Computed properties of TiNbC (R3m)

TiNbC was built from TiTaC (R3m; itself made from Ti2C by substitution) by replacing Ta by Nb.

How was it computed?
Structure relaxed by PBEsol in the program VASP. Relaxed separately: the machine-learned potential MACE-MPA-0.

Computing times, on virtual CPUs of a shared server
Method | k-points | One run
PBEsol (VASP) | 15×15×15 | 1.7 min on 1 CPU
r2SCAN (VASP) | 15×15×15 | 2.3 min on 2 CPUs
MACE-MPA-0 | n/a | under 1 s on 1 CPU
One run is the wall time to compute the 3-atom cell from scratch, at fixed geometry with those k-points, plus any analysis of its bands, orbitals and charges, which differs between methods.

The formation energy's elemental references include diamond-cubic C. The plasma energy is the unscreened one, from the bands' slopes on the Fermi surface, which was sampled on a fine grid of its own, and not on the k-mesh. It is not the plasmon's energy, which is shifted by transitions between bands. Among metals that have been measured, Drude fits to optical data mostly come within 10% of such values for simple and noble metals. They are up to about 40% lower for transition metals and their compounds, and lower still for strongly correlated ones. The mean over directions is a root mean square. The product ρλ of resistivity and mean free path follows from the Fermi surface alone, which was sampled on a fine grid of its own, and not on the k-mesh. It assumes one mean free path λ for all electrons, and gives neither ρ nor λ by itself. The smaller it is, the less resistivity a thin film's or wire's surfaces add. As a guide to real films it is rough: among metals that have been measured, fits to resistivity against thickness match it for some, and are larger for most, at times tenfold. The mean over directions is a harmonic one.

Where are the atoms?
The crystal is trigonal (R3m). Its primitive cell in fractional coordinates:
a, b, c = 3.093, 3.093, 5.148 Å; α, β, γ = 107.48°, 90°, 120°
C 0.4972 0.9944 0.4916
Ti 0.7546 0.5092 0.2638
Nb 0.2482 0.4964 0.7446

What does the calculation predict?
Property | Method and value
Formation energy (eV/atom) | PBEsol gives −0.605, MACE-MPA-0 gives −0.584
Volume per atom (Å³) | PBEsol gives 13.34, MACE-MPA-0 gives 13.73
Drude plasma energy (mean over directions), in eV | PBEsol gives 4.46
Resistivity times mean free path, ρλ (mean over directions), in 10⁻¹⁶ Ω m² | PBEsol gives 10.0

It has no band gap in PBEsol, and the states at the Fermi level are mainly Ti d and Nb d.

What is known of its stability?
At 0 K, MACE-MPA-0 finds almost no stiffness against one strain.